Crystal record: YAgTi2O6 (I-42m)

This crystal was derived from ScCuTi2O6 (I-42m; itself made from CaTiO3 by substitution) by replacing Cu by Ag, then replacing Sc by Y.

r2SCAN: meta-GGA DFT (VASP), gave the structure
PBE: plane-wave DFT (VASP), relaxed for itself
MACE-MPA-0+D3(BJ): machine-learned potential, relaxed for itself

Computing times, on virtual CPUs of a shared server
Method | k-points | Work | Runs | Total CPU time
r2SCAN (VASP) | 7×7×7 | 4 cells of 10 atoms, relaxed | 31 | 73 min
PBE (VASP) | 7×7×7 | 4 cells of 10 atoms, relaxed, some with phonons | 44 | 3 h
MS2 (VASP) | 7×7×7 | 4 cells of 10 atoms, fixed geometry | 17 | 42 min
MACE-MPA-0+D3(BJ) | n/a | 4 cells of 10 atoms, relaxed, some with phonons | 60 | 0.4 min
This crystal was computed as one of a series. A total includes any relaxation, mostly from another method's geometry, and further runs for band edges, spin states, other properties or references, whose cells and meshes can differ.

A machine-learned potential finds that this structure, once disturbed, distorts and gains at least 44 meV per atom.

The crystal is tetragonal (I-42m). Its primitive cell in extended XYZ format, in Å:
10
Lattice="-2.671 2.671 3.9308 2.671 -2.671 3.9308 2.671 2.671 -3.9308" pbc="T T T"
O 1.677 1.677 2.104
O 0.994 -0.994 1.827
O -0.994 0.994 1.827
O 0.994 0.994 6.035
O 0 2.671 0
O 2.671 0 0
Y 0 0 0
Ti 2.671 0 1.965
Ti 0 2.671 1.965
Ag 0 0 3.931

Band gap (eV): r2SCAN gives 1.78, PBE gives 1.46
Formation energy (eV/atom): r2SCAN gives −2.988, PBE gives −2.674, MACE-MPA-0+D3(BJ) gives −2.857
Volume per atom (Å³): r2SCAN gives 11.22, PBE gives 11.46, MACE-MPA-0+D3(BJ) gives 11.32
Harmonic-mean hole mass (m_e): r2SCAN gives 1.85
Highest TO phonon at Γ (cm⁻¹): PBE gives 772, MACE-MPA-0+D3(BJ) gives 801

In r2SCAN the gap is nearly direct; the valence edge is mainly Ag d and O p; the conduction edge is mainly Ti d.

At 0 K, PBE finds it unstable, with imaginary vibration at the zone centre (down to 155i cm⁻¹).